Relaxed structures: Li2CoMn3O8

Biaxial strain was applied to Li2CoMn3O8 in the (0001) plane. Positive strain is tensile. Indices refer to the conventional cell of the ordered crystal (R3m). On the cubic axes of the simpler crystal in which Li and Mn aren't told apart, (0001) is of the type {111}. The atoms and the rest of the lattice relaxed, so that the only stress is the imposed one.

Li2CoMn3O8 (R3m), spin-polarized, relaxed in PBEsol (Quantum ESPRESSO):
{"group": "R3m", "cell": {"a": 5.691, "c": 14.097}, "sites": [["Co", "3a", 0, 0, 0.8808], ["Li", "3a", 0, 0, 0.1184], ["Li", "3a", 0, 0, 0.4981], ["Mn", "9b", 0.0039, 0.502, 0.0012], ["O", "3a", 0, 0, 0.2618], ["O", "3a", 0, 0, 0.7428], ["O", "9b", 0.0232, 0.5116, 0.2603], ["O", "9b", 0.1801, 0.3601, 0.0712]]}

Li2CoMn3O8 (R3m), -1% biaxial strain in the (0001) plane, spin-polarized, relaxed in PBEsol (Quantum ESPRESSO):
{"group": "R3m", "cell": {"a": 5.634, "c": 14.211}, "sites": [["Co", "3a", 0, 0, 0.8793], ["Li", "3a", 0, 0, 0.1201], ["Li", "3a", 0, 0, 0.4979], ["Mn", "9b", 0.0037, 0.5018, 0.0012], ["O", "3a", 0, 0, 0.262], ["O", "3a", 0, 0, 0.7427], ["O", "9b", 0.0229, 0.5114, 0.2601], ["O", "9b", 0.1793, 0.3586, 0.0714]]}

Li2CoMn3O8 (R3m), -0.5% biaxial strain in the (0001) plane, spin-polarized, relaxed in PBEsol (Quantum ESPRESSO):
{"group": "R3m", "cell": {"a": 5.663, "c": 14.155}, "sites": [["Co", "3a", 0, 0, 0.8801], ["Li", "3a", 0, 0, 0.1192], ["Li", "3a", 0, 0, 0.498], ["Mn", "9b", 0.0038, 0.5019, 0.0012], ["O", "3a", 0, 0, 0.2619], ["O", "3a", 0, 0, 0.7428], ["O", "9b", 0.0231, 0.5115, 0.2602], ["O", "9b", 0.1797, 0.3594, 0.0713]]}

Li2CoMn3O8 (R3m), +0.5% biaxial strain in the (0001) plane, spin-polarized, relaxed in PBEsol (Quantum ESPRESSO):
{"group": "R3m", "cell": {"a": 5.72, "c": 14.038}, "sites": [["Co", "3a", 0, 0, 0.8817], ["Li", "3a", 0, 0, 0.1176], ["Li", "3a", 0, 0, 0.4982], ["Mn", "9b", 0.0041, 0.502, 0.0012], ["O", "3a", 0, 0, 0.2616], ["O", "3a", 0, 0, 0.7429], ["O", "9b", 0.0234, 0.5117, 0.2605], ["O", "9b", 0.1805, 0.3609, 0.071]]}

Li2CoMn3O8 (R3m), +1% biaxial strain in the (0001) plane, spin-polarized, relaxed in PBEsol (Quantum ESPRESSO):
{"group": "R3m", "cell": {"a": 5.748, "c": 13.983}, "sites": [["Co", "3a", 0, 0, 0.8824], ["Li", "3a", 0, 0, 0.1168], ["Li", "3a", 0, 0, 0.4983], ["Mn", "9b", 0.0042, 0.5021, 0.0011], ["O", "3a", 0, 0, 0.2615], ["O", "3a", 0, 0, 0.743], ["O", "9b", 0.0235, 0.5117, 0.2606], ["O", "9b", 0.1809, 0.3617, 0.0709]]}

Li2CoMn3O8 (R3m), +1% biaxial strain in the (0001) plane, other dimensions held, spin-polarized, relaxed in PBEsol (Quantum ESPRESSO):
{"group": "R3m", "cell": {"a": 5.748, "c": 14.097}, "sites": [["Co", "3a", 0, 0, 0.1179], ["Li", "3a", 0, 0, 0.5017], ["Li", "3a", 0, 0, 0.8832], ["Mn", "9b", 0.1688, 0.3376, 0.3322], ["O", "3a", 0, 0, 0.2571], ["O", "3a", 0, 0, 0.738], ["O", "9b", 0.0285, 0.5143, 0.2628], ["O", "9b", 0.1783, 0.3566, 0.0724]]}
